Relaxed structures: ScCo4Si

Biaxial strain was applied to ScCo4Si in the (0001) plane. Positive strain is tensile. Indices refer to the conventional cell of the ordered crystal (P-6m2). The atoms and the rest of the lattice relaxed, so that the only stress is the imposed one.

ScCo4Si (P-6m2), -2.4% biaxial strain in the (0001) plane, spin-polarized, relaxed in PBE (GPAW):
{"group": "P-6m2", "cell": {"a": 4.771, "c": 3.859}, "sites": [["Co", "1c", "1/3", "2/3", 0], ["Co", "3k", 0.1668, 0.3336, 0.5], ["Sc", "1e", "2/3", "1/3", 0], ["Si", "1a", 0, 0, 0]]}

ScCo4Si (P-6m2), -1.2% biaxial strain in the (0001) plane, spin-polarized, relaxed in PBE (GPAW):
{"group": "P-6m2", "cell": {"a": 4.829, "c": 3.819}, "sites": [["Co", "1c", "1/3", "2/3", 0], ["Co", "3k", 0.1667, 0.3335, 0.5], ["Sc", "1e", "2/3", "1/3", 0], ["Si", "1a", 0, 0, 0]]}

ScCo4Si (P-6m2), +1.2% biaxial strain in the (0001) plane, spin-polarized, relaxed in PBE (GPAW):
{"group": "P-6m2", "cell": {"a": 4.947, "c": 3.744}, "sites": [["Co", "1c", "1/3", "2/3", 0], ["Co", "3k", 0.1666, 0.3333, 0.5], ["Sc", "1e", "2/3", "1/3", 0], ["Si", "1a", 0, 0, 0]]}

ScCo4Si (P-6m2), +2.4% biaxial strain in the (0001) plane, spin-polarized, relaxed in PBE (GPAW):
{"group": "P-6m2", "cell": {"a": 5.005, "c": 3.71}, "sites": [["Co", "1c", "1/3", "2/3", 0], ["Co", "3k", 0.1666, 0.3333, 0.5], ["Sc", "1e", "2/3", "1/3", 0], ["Si", "1a", 0, 0, 0]]}

ScCo4Si (P-6m2), +2.4% biaxial strain in the (0001) plane, other dimensions held, spin-polarized, relaxed in PBE (GPAW):
{"group": "P-6m2", "cell": {"a": 5.005, "c": 3.78}, "sites": [["Co", "1c", "1/3", "2/3", 0], ["Co", "3k", 0.1666, 0.3331, 0.5], ["Sc", "1e", "2/3", "1/3", 0], ["Si", "1a", 0, 0, 0]]}
